Relaxed structures: ZnO

In ZnO, one O atom in 18 was replaced by N or Cl. All runs used one cell of 36 atoms, in which the atoms and the lattice relaxed.

ZnO (P63mc), relaxed in PBE (Quantum ESPRESSO):
{"group": "P6_3mc", "cell": {"a": 3.28, "c": 5.292}, "sites": [["O", "2b", "1/3", "2/3", 0.3797], ["Zn", "2b", "1/3", "2/3", 0.0006]]}

N substituting for O in ZnO (P63mc), 1 in 18, spin-polarized, relaxed in PBE (Quantum ESPRESSO):
{"group": "R3m", "cell": {"a": 9.821, "c": 15.928}, "sites": [["N", "3a", 0, 0, 0.596], ["O", "3a", 0, 0, 0.2626], ["O", "3a", 0, 0, 0.93], ["O", "9b", 0.2215, 0.4429, 0.0949], ["O", "9b", 0.222, 0.111, 0.7641], ["O", "9b", 0.222, 0.444, 0.7623], ["O", "18c", 0.0005, 0.3327, 0.2623], ["Zn", "3a", 0, 0, 0.0557], ["Zn", "3a", 0, 0, 0.3892], ["Zn", "3a", 0, 0, 0.7184], ["Zn", "9b", 0.2171, 0.1085, 0.5551], ["Zn", "9b", 0.2219, 0.1109, 0.2216], ["Zn", "9b", 0.2222, 0.4444, 0.556], ["Zn", "18c", 0.0016, 0.3342, 0.3885]]}

Cl substituting for O in ZnO (P63mc), 1 in 18, relaxed in PBE (Quantum ESPRESSO):
{"group": "R3m", "cell": {"a": 9.945, "c": 16.13}, "sites": [["Cl", "3a", 0, 0, 0.5983], ["O", "3a", 0, 0, 0.262], ["O", "3a", 0, 0, 0.9279], ["O", "9b", 0.2201, 0.4401, 0.4329], ["O", "9b", 0.2214, 0.4428, 0.0923], ["O", "9b", 0.222, 0.4441, 0.7615], ["O", "18c", 0.0033, 0.3343, 0.9295], ["Zn", "3a", 0, 0, 0.0546], ["Zn", "3a", 0, 0, 0.3876], ["Zn", "3a", 0, 0, 0.7507], ["Zn", "9b", 0.202, 0.4041, 0.212], ["Zn", "9b", 0.2207, 0.4414, 0.5588], ["Zn", "9b", 0.2208, 0.1104, 0.2206], ["Zn", "18c", 0.0005, 0.3315, 0.721]]}
